Crystal record: Li5Fe2Ni5O12 (C2)

The starting structure is Materials Project mp-771319.

VASP relaxed the atoms and the lattice in PBE+U, with PBE PAW potentials (Li_sv, O, Fe_pv, Ni_pv), a 520 eV cutoff, Gaussian smearing of 0.05 eV, U = 5.3 eV on Fe d, U = 6.2 eV on Ni d and 5×5×3 k-points along the computed cell's own vectors. r2SCAN was run once at that geometry, with no U, from the same starting spins. The spins are collinear and spin–orbit coupling is left out, so no moment has an orbital part. An atom's moment is the part within a sphere round it, so the atoms' moments needn't add up to the cell's. In a test, such moments on V to Ni lay typically 0.2 to 0.4 μB from measured ordered moments. In a test, a search of spin orders like the one below ended with antiparallel spins for three in four known antiferromagnets, and with parallel ones for seven in eight ferromagnets.

Computing times, on virtual CPUs of a shared Intel Xeon server
Method | k-points | Work | Runs | Total CPU time
PBE+U (VASP) | 5×5×3 | 1 cell of 24 atoms, relaxed | 14 | 9.3 h
r2SCAN (VASP) | 5×5×3 | 1 cell of 24 atoms, fixed geometry | 1 | 90 min
A total includes any relaxation, mostly from another method's geometry, and further runs for band edges, spin states, other properties or references, whose cells and meshes can differ.

In a metal, r2SCAN tends to overstate moments. The PBE+U formation energy is against the pure elements, each relaxed by the same method but with no U on Fe or Ni. It includes the fitted corrections of Wang et al. (2021) that the Materials Project uses: −0.687 eV for each O, −2.256 eV for each Fe and −2.541 eV for each Ni. In a test on known compounds, such values lay typically 0.05 eV per atom from measured enthalpies, and over 0.18 in one case of ten. It doesn't show whether the crystal is stable against other compounds.

Property | Method and value
Net spin moment of the 24-atom cell | PBE+U gives 17.00 μB, r2SCAN gives 17.00 μB
Formation energy | PBE+U gives −1.609 eV/atom
Volume | PBE+U gives 8.93 Å³ per atom

In PBE+U the state given has parallel spins, and no gap or one of under 0.1 eV. Its spins started with sizes of 5 μB on Fe and 3 μB on Ni. The crystal was first relaxed from a start with parallel spins, and two other patterns of signs were then tried at that geometry. The first state is the one given. The nearest other had antiparallel spins that don't cancel, with a net moment of 1.38 μB for this cell, and lay 33 meV per atom of Fe or Ni above it. An order that wasn't tried may lie lower. The relaxation kept the symmetry of the atoms and their starting spins. Any distortions of under 0.02 Å were then averaged out.

The crystal is monoclinic, C2 (No. 5), with a = 5.033 Å, b = 8.884 Å, c = 9.757 Å, β = 100.8°. These and the sites are of the conventional cell, and the computed one has 24 atoms.

Element | Site | Position | Spin moment in PBE+U (μB) | Spin moment in r2SCAN (μB)
Li | 4c | 0.2453, 0.5787, 0.2491 | 0.00 | 0.00
Li | 4c | 0.2500, 0.9206, 0.2478 | 0.00 | 0.00
Li | 2a | 0, 0.0868, 0 | 0.00 | 0.00
O | 4c | 0.3518, 0.4069, 0.1180 | −0.05 | 0.09
O | 4c | 0.3780, 0.2487, 0.6213 | 0.08 | 0.21
O | 4c | 0.3815, 0.0894, 0.1192 | 0.00 | 0.10
O | 4c | 0.1245, 0.4075, 0.3796 | 0.09 | 0.20
O | 4c | 0.3672, 0.7621, 0.1181 | −0.03 | 0.12
O | 4c | 0.1212, 0.0884, 0.3767 | 0.07 | 0.17
Fe | 2a | 0, 0.7490, 0 | 4.15 | 3.90
Fe | 2b | 0, 0.2484, 1/2 | 4.23 | 4.03
Ni | 2b | 0, 0.9160, 1/2 | 1.69 | 1.50
Ni | 4c | 0.2439, 0.2470, 0.2469 | 1.68 | 1.46
Ni | 2b | 0, 0.5803, 1/2 | 1.72 | 1.57
Ni | 2a | 0, 0.4207, 0 | 1.32 | 0.89